Monoclinic W2Mo4PtAl from first principles

W2Mo4PtAl was built from Nb2Mo4PtAl (Pm; itself made from Mo3Al by substitution) by replacing Nb by W.

Method
The geometry is from r2SCAN (our DFT code, 500 eV cutoff) under symmetry constraints. Values from PBEsol (our DFT code) follow a separate relaxation.

Computing times, on virtual CPUs of a shared AMD EPYC server
Method | k-points | One run
r2SCAN (our DFT code) | 7×7×7 | 2 min on 1 CPU
PBEsol (our DFT code) | 7×7×7 | 80 s on 1 CPU
r2SCAN+rVV10 (VASP) | 7×7×7 | not given
HSE06 (our DFT code) | 6×6×6 | 98 s on 4 CPUs
One run is the wall time to compute the 8-atom cell from scratch, at fixed geometry with those k-points, plus any analysis of its bands, orbitals and charges, which differs between methods.

The resistivity is only the part that phonons cause in a perfect, ordered crystal, by the Boltzmann equation with harmonic phonons and no thermal expansion. In tests, half of 74 compounds measured 1.1 to 2 times r2SCAN's value, or 1.2 to 2.1 times PBEsol's, in part from their defects. A quarter measured more, carbides often several times as much, and a few about a third less than was computed. Spin-orbit coupling is left out, and can matter with Pt or W: in tests with Ta, W, Re, Ir and Pt, leaving it out put the resistivity 4 to 36% low. The mean over directions is the inverse of the mean conductivity, and is near a polycrystal's value.

Structure
data_W2Mo4PtAl
_symmetry_space_group_name_H-M 'Pm'
_symmetry_Int_Tables_number 6
_cell_length_a 4.981
_cell_length_b 4.957
_cell_length_c 4.987
_cell_angle_alpha 90
_cell_angle_beta 90
_cell_angle_gamma 90
loop_
_atom_site_label
_atom_site_fract_x
_atom_site_fract_y
_atom_site_fract_z
Al1 0.501 0.5 0.501
W1 0.5004 0 0.2512
W2 0.2516 0.5 0.0016
Mo1 0.0015 0.2549 0.5006
Mo2 0.5005 0 0.7439
Mo3 0.7438 0.5 0.0014
Pt1 0.9996 0 0.9998

Stability
At 0 K, r2SCAN finds no imaginary vibration in a supercell of 64 atoms.

Properties
Formation energy (eV/atom): r2SCAN gives −0.152, PBEsol gives −0.158
Volume per atom (Å³): r2SCAN gives 15.39, PBEsol gives 15.18
Resistivity from phonons at 300 K (mean over directions), in μΩ cm: r2SCAN gives 40, PBEsol gives 38
Bulk modulus (GPa): PBEsol gives 276

It has no band gap in r2SCAN, and the states at the Fermi level are mainly Mo d and W d. It has none in HSE06 either.